Relaxed structures: In6Se5S

In a sheet of In6Se5S, a fraction x of the S atoms was replaced by Te. Every composition used one cell of 24 atoms with 2 of these sites, and the atoms and the in-plane lattice relaxed.

A sheet of In6Se5S, relaxed in PBEsol (GPAW):
24
Lattice="-10.2892 5.9419 0 -3.4285 -5.9369 0 0 0 18.3929" pbc="T T F"
Se -3.436 -1.991 6.535
Se -6.866 -0.01 6.52
Se -0.007 -0.013 6.52
Se -10.296 1.97 6.535
Se -3.437 1.968 6.535
Se -6.867 3.949 6.535
In -2.296 -3.975 7.832
In -5.725 -1.985 7.832
In -9.147 -0.009 7.832
In -2.288 -0.012 7.832
In -5.726 1.964 7.832
In -9.156 3.955 7.832
In -2.309 -3.998 10.598
In -5.738 -1.963 10.598
In -9.121 -0.009 10.598
In -2.262 -0.012 10.598
In -5.739 1.942 10.598
In -9.169 3.977 10.598
S -6.866 -0.01 11.738
S -0.007 -0.013 11.738
Se -3.437 -1.991 11.891
Se -10.296 1.97 11.891
Se -3.437 1.968 11.891
Se -6.867 3.949 11.891

A sheet of In12TeSe10S, relaxed in PBEsol (GPAW):
24
Lattice="-10.3847 5.997 0 -3.4576 -5.9874 0 0 0 18.4674" pbc="T T F"
Se -6.934 -0.017 6.516
Se -3.465 1.978 6.538
Se -6.94 3.985 6.538
Se -3.458 -2.008 6.579
Se -0.002 -0.004 6.612
Se -10.395 1.998 6.579
In -5.786 -2.003 7.821
In -9.228 -0.016 7.821
In -5.782 1.978 7.8
In -2.304 -3.99 7.885
In -2.326 -0.001 7.863
In -9.223 3.982 7.863
In -5.824 -1.988 10.587
In -9.195 -0.04 10.587
In -2.37 0.026 10.628
In -5.802 1.943 10.565
In -9.177 3.957 10.628
In -2.278 -3.945 10.651
S -6.93 -0.01 11.708
Se -3.53 -1.97 11.892
Se -10.327 1.955 11.892
Se -3.532 2.023 11.889
Se -6.867 3.949 11.889
Te -0.009 -0.015 12.144
